Relaxed structures: Sr2CuO2ClI

Films of Sr2CuO2ClI with (100) faces were cut to different thicknesses. Each has the bulk's composition, and bare surfaces. Indices refer to the conventional cell of the ordered crystal (I4mm). The in-plane lattice was held at the bulk's, and all atoms relaxed.

Sr2CuO2ClI (I4mm), relaxed in r2SCAN:
{"group": "I4mm", "cell": {"a": 3.984, "c": 18.342}, "sites": [["Cl", "2a", 0, 0, 0.2552], ["Cu", "2a", 0, 0, 0.4099], ["I", "2a", 0, 0, 0.5989], ["O", "4b", 0, 0.5, 0.4101], ["Sr", "2a", 0, 0, 0.8162], ["Sr", "2a", 0, 0, 0.999]]}

Sr2CuO2ClI (I4mm), relaxed in PBEsol:
{"group": "I4mm", "cell": {"a": 3.95, "c": 17.95}, "sites": [["Cl", "2a", 0, 0, 0.2534], ["Cu", "2a", 0, 0, 0.4102], ["I", "2a", 0, 0, 0.6005], ["O", "4b", 0, 0.5, 0.4101], ["Sr", "2a", 0, 0, 0.0003], ["Sr", "2a", 0, 0, 0.8149]]}

The (100) surface of Sr2CuO2ClI (I4mm), 4.0 Å film, relaxed in r2SCAN:
14
Lattice="18.3425 0 0 0 3.9839 0 0 0 14.9754" pbc="T T F"
Cl 14.092 1.992 4.523
Cu 16.582 1.992 5.121
O 16.742 0 5.158
Sr 14.681 0 6.429
Sr 18.059 0 7.077
I 2.384 1.992 7.123
O 16.498 1.992 7.063
O 7.327 0 7.913
I 11.556 0 7.852
Sr 8.888 1.992 7.898
Sr 5.51 1.992 8.547
O 7.57 1.992 9.817
Cu 7.411 0 9.854
Cl 4.921 0 10.452

The (100) surface of Sr2CuO2ClI (I4mm), 4.0 Å film, relaxed in PBEsol:
14
Lattice="17.9501 0 0 0 3.9502 0 0 0 14.9754" pbc="T T F"
Cl 13.785 1.975 4.517
O 16.377 0 5.144
Cu 16.192 1.975 5.106
Sr 14.351 0 6.432
Sr 17.693 0 7.04
I 2.373 1.975 7.045
O 16.149 1.975 7.054
O 7.174 0 7.921
I 11.348 0 7.931
Sr 8.718 1.975 7.935
Sr 5.376 1.975 8.543
O 7.402 1.975 9.831
Cu 7.217 0 9.869
Cl 4.81 0 10.458

The (100) surface of Sr2CuO2ClI (I4mm), 5.9 Å film, relaxed in r2SCAN:
21
Lattice="18.3425 0 0 0 3.9839 0 0 0 16.9507" pbc="T T F"
I 2.048 1.992 5.724
O 6.845 0 6.319
Sr 5.082 1.992 6.531
Cl 14.805 1.992 6.468
Sr 8.303 1.992 6.589
Cu 17.241 1.992 6.602
O 17.396 0 6.664
Sr 0.737 0 8.475
Cl 4.055 0 8.475
Cu 6.793 0 8.475
I 10.307 0 8.475
Sr 15.642 0 8.475
O 6.812 1.992 8.475
O 17.616 1.992 8.475
O 17.396 0 10.287
Cu 17.241 1.992 10.349
Sr 5.082 1.992 10.42
Sr 8.303 1.992 10.362
Cl 14.805 1.992 10.483
O 6.845 0 10.632
I 2.048 1.992 11.227

The (100) surface of Sr2CuO2ClI (I4mm), 5.9 Å film, relaxed in PBEsol:
21
Lattice="17.9501 0 0 0 3.9502 0 0 0 16.9507" pbc="T T F"
I 1.925 1.975 5.742
O 6.675 0 6.304
Cl 14.548 1.975 6.446
Sr 4.942 1.975 6.542
Sr 8.121 1.975 6.603
Cu 16.917 1.975 6.568
O 17.066 0 6.664
Sr 0.752 0 8.475
Cl 3.926 0 8.475
Cu 6.632 0 8.475
I 10.087 0 8.475
Sr 15.353 0 8.475
O 6.642 1.975 8.475
O 17.227 1.975 8.475
O 17.066 0 10.287
Sr 8.121 1.975 10.347
Sr 4.942 1.975 10.408
Cu 16.917 1.975 10.383
Cl 14.548 1.975 10.505
O 6.675 0 10.646
I 1.925 1.975 11.209

The (100) surface of Sr2CuO2ClI (I4mm), 7.9 Å film, relaxed in r2SCAN:
28
Lattice="18.3425 0 0 0 3.9839 0 0 0 18.9261" pbc="T T F"
Cl 15.171 1.992 5.538
Cu 17.484 1.992 6.323
I 2.018 1.992 6.42
O 17.514 0 6.484
Sr 8.09 1.992 6.569
O 6.578 0 6.905
I 10.523 0 7.441
Sr 15.398 0 7.585
Sr 5 1.992 7.65
O 17.059 1.992 8.402
Sr 0.246 0 8.597
Cu 7.235 0 8.771
O 7.222 1.992 8.775
Cl 13.511 1.992 9.234
Cl 4.34 0 9.692
O 16.393 0 10.151
Cu 16.406 1.992 10.155
Sr 9.417 1.992 10.329
O 7.888 0 10.524
Sr 14.172 0 11.277
Sr 6.227 1.992 11.341
I 1.352 1.992 11.485
O 15.749 1.992 12.021
Sr 17.262 0 12.357
O 8.343 1.992 12.442
I 11.189 0 12.506
Cu 8.312 0 12.603
Cl 6 0 13.388

The (100) surface of Sr2CuO2ClI (I4mm), 7.9 Å film, relaxed in PBEsol:
28
Lattice="17.9501 0 0 0 3.9502 0 0 0 18.9261" pbc="T T F"
Cl 14.857 1.975 5.596
Cu 17.123 1.975 6.34
I 1.93 1.975 6.378
O 17.152 0 6.524
Sr 7.94 1.975 6.569
O 6.432 0 6.876
I 10.329 0 7.47
Sr 15.065 0 7.639
Sr 4.872 1.975 7.631
O 16.697 1.975 8.434
Sr 0.273 0 8.621
Cu 7.084 0 8.738
O 7.068 1.975 8.754
Cl 13.167 1.975 9.28
Cl 4.192 0 9.647
O 16.043 0 10.172
Cu 16.059 1.975 10.188
Sr 9.248 1.975 10.305
O 7.722 0 10.492
Sr 13.847 0 11.295
Sr 6.09 1.975 11.288
I 1.354 1.975 11.456
O 15.407 1.975 12.05
Sr 16.915 0 12.358
O 8.177 1.975 12.403
I 10.906 0 12.548
Cu 8.148 0 12.586
Cl 5.882 0 13.33

The (100) surface of Sr2CuO2ClI (I4mm), 9.9 Å film, relaxed in r2SCAN:
35
Lattice="18.3425 0 0 0 3.9839 0 0 0 20.9014" pbc="T T F"
I 2.196 1.992 5.938
O 7.131 0 6.386
Sr 8.66 1.992 6.548
O 16.902 0 6.64
Sr 5.374 1.992 6.641
Cl 14.279 1.992 6.579
Cu 16.698 1.992 6.612
Sr 0.354 0 8.227
I 10.706 0 8.202
Cu 7.229 0 8.448
Cl 4.45 0 8.527
Sr 15.27 0 8.502
O 7.237 1.992 8.461
O 17.133 1.992 8.55
O 7.34 0 10.451
O 17.04 0 10.451
I 2.006 1.992 10.451
Sr 5.58 1.992 10.451
Sr 8.904 1.992 10.451
Cl 14.025 1.992 10.451
Cu 17.15 1.992 10.451
Cl 4.45 0 12.375
Sr 15.27 0 12.4
O 7.237 1.992 12.441
O 17.133 1.992 12.352
Cu 7.229 0 12.453
Sr 0.354 0 12.674
I 10.706 0 12.699
O 16.902 0 14.261
Sr 5.374 1.992 14.26
Cl 14.279 1.992 14.323
Cu 16.698 1.992 14.289
Sr 8.66 1.992 14.353
O 7.131 0 14.515
I 2.196 1.992 14.963

The (100) surface of Sr2CuO2ClI (I4mm), 9.9 Å film, relaxed in PBEsol:
35
Lattice="17.9501 0 0 0 3.9502 0 0 0 20.9014" pbc="T T F"
I 2.12 1.975 5.971
O 7.003 0 6.4
O 16.528 0 6.645
Sr 8.521 1.975 6.584
Cl 13.947 1.975 6.594
Cu 16.305 1.975 6.61
Sr 5.27 1.975 6.676
Sr 0.35 0 8.241
I 10.522 0 8.242
Cl 4.326 0 8.533
Cu 7.095 0 8.454
Sr 14.925 0 8.526
O 7.098 1.975 8.474
O 16.749 1.975 8.555
O 7.192 0 10.451
O 16.661 0 10.451
I 1.969 1.975 10.451
Sr 5.456 1.975 10.451
Sr 8.747 1.975 10.451
Cl 13.68 1.975 10.451
Cu 16.801 1.975 10.451
O 16.749 1.975 12.346
Cl 4.326 0 12.368
Cu 7.095 0 12.447
Sr 14.925 0 12.376
O 7.098 1.975 12.428
Sr 0.35 0 12.66
I 10.522 0 12.66
Sr 5.27 1.975 14.226
O 16.528 0 14.256
Sr 8.521 1.975 14.317
Cl 13.947 1.975 14.308
Cu 16.305 1.975 14.291
O 7.003 0 14.502
I 2.12 1.975 14.931
